Relaxed structures: ZnTe

Films of ZnTe with (110) faces were cut to different thicknesses. Each has the bulk's composition, and bare surfaces. The in-plane lattice was held at the bulk's, and all atoms relaxed.

The (110) surface of ZnTe (F-43m), 4.4 Å film, relaxed in PBE (GPAW):
4
Lattice="4.3579 0 0 0 6.163 0 0 0 15.185" pbc="T T F"
Te 0.726 2.63 6.277
Zn 2.905 3.72 7.253
Zn 0.726 0.638 7.932
Te 2.905 5.711 8.908
